Cubic WSiO4 from first principles

This crystal was derived from SnSiO4 (F-43m; itself made from SiO2 by substitution) by replacing Sn by Zr, then replacing Zr by Ti, then replacing Ti by W.

VASP relaxed the cell in PBEsol, with PBE PAW potentials (O, Si, W_sv), a 520 eV cutoff, Gaussian smearing of 0.1 eV. That geometry also served for LAK (VASP). A copy was also relaxed with the machine-learned potential PET-OMat-S and LDA (GPAW).

Computing times, on virtual CPUs of a shared server
Method | k-points | One run
PBEsol (VASP) | 8×8×8 | not given
LDA (GPAW) | 8×8×8 | 2.8 min on 2 CPUs
LAK (VASP) | 8×8×8 | not given
HSE06 (VASP) | 4×4×4 | not given
PET-OMat-S | n/a | under 1 s on 1 CPU
One run is the wall time to compute the 6-atom cell from scratch, at fixed geometry with those k-points, plus any analysis of its bands, orbitals and charges, which differs between methods.

A machine-learned potential finds that this structure, once disturbed, distorts and gains at least 34 meV per atom. The density of states is a broadened average over interpolated bands, and can be 20% or more from the value at the Fermi level itself.

The crystal is cubic (F-43m). Its primitive cell in POSCAR format:
WSiO4
1.0
0 4.0553 4.0553
4.0553 0 4.0553
4.0553 4.0553 0
O Si W
4 1 1
Direct
0.3845 0.3845 0.3845
0.8465 0.3845 0.3845
0.3845 0.8465 0.3845
0.3845 0.3845 0.8465
0.5 0.5 0.5
0.25 0.25 0.25

Property | Method and value
Formation energy (eV/atom) | PBEsol gives −1.837
Volume per atom (Å³) | PBEsol gives 22.23, PET-OMat-S gives 23.19, LDA gives 21.63
Density of states at E_F (states/eV per atom) | PBEsol gives 0.82, LAK gives 0.94, LDA gives 0.79
Highest phonon at Γ (cm⁻¹) | PBEsol gives 1066, PET-OMat-S gives 1061

It has no band gap in PBEsol, and the states at the Fermi level are mainly W d.

At 0 K, PBEsol finds it unstable against strain.